Relaxed structures: NbSi2

Films of NbSi2 with (100) faces were cut to different thicknesses. Each has the bulk's composition, and bare surfaces. The in-plane lattice was held at the bulk's, and all atoms relaxed.

The (100) surface of NbSi2 (I4/mmm), 4.9 Å film, relaxed in PBE:
9
Lattice="8.2582 0 0 0 3.2834 0 0 0 16.282" pbc="T T F"
Si 1.444 1.642 6.631
Si 6.814 1.642 6.631
Nb 4.129 1.642 6.722
Nb 0 0 8.141
Si 2.698 0 8.141
Si 5.56 0 8.141
Nb 4.129 1.642 9.56
Si 1.444 1.642 9.651
Si 6.814 1.642 9.651

The (100) surface of NbSi2 (I4/mmm), 6.6 Å film, relaxed in PBE:
12
Lattice="8.2582 0 0 0 3.2834 0 0 0 17.9231" pbc="T T F"
Nb 4.129 1.642 6.603
Si 1.569 1.642 6.656
Si 6.689 1.642 6.656
Nb 0 0 8.071
Si 2.772 0 8.151
Si 5.486 0 8.151
Si 1.357 1.642 9.772
Si 6.901 1.642 9.772
Nb 4.129 1.642 9.852
Nb 0 0 11.32
Si 2.56 0 11.267
Si 5.698 0 11.267

The (100) surface of NbSi2 (I4/mmm), 8.2 Å film, relaxed in PBE:
15
Lattice="8.2582 0 0 0 3.2834 0 0 0 19.5641" pbc="T T F"
Si 1.529 1.642 6.63
Nb 4.129 1.642 6.598
Si 6.73 1.642 6.63
Nb 0 0 8.101
Si 2.734 0 8.123
Si 5.524 0 8.123
Si 1.351 1.642 9.782
Nb 4.129 1.642 9.782
Si 6.907 1.642 9.782
Si 2.734 0 11.441
Si 5.524 0 11.441
Nb 0 0 11.463
Si 1.529 1.642 12.934
Si 6.73 1.642 12.934
Nb 4.129 1.642 12.966
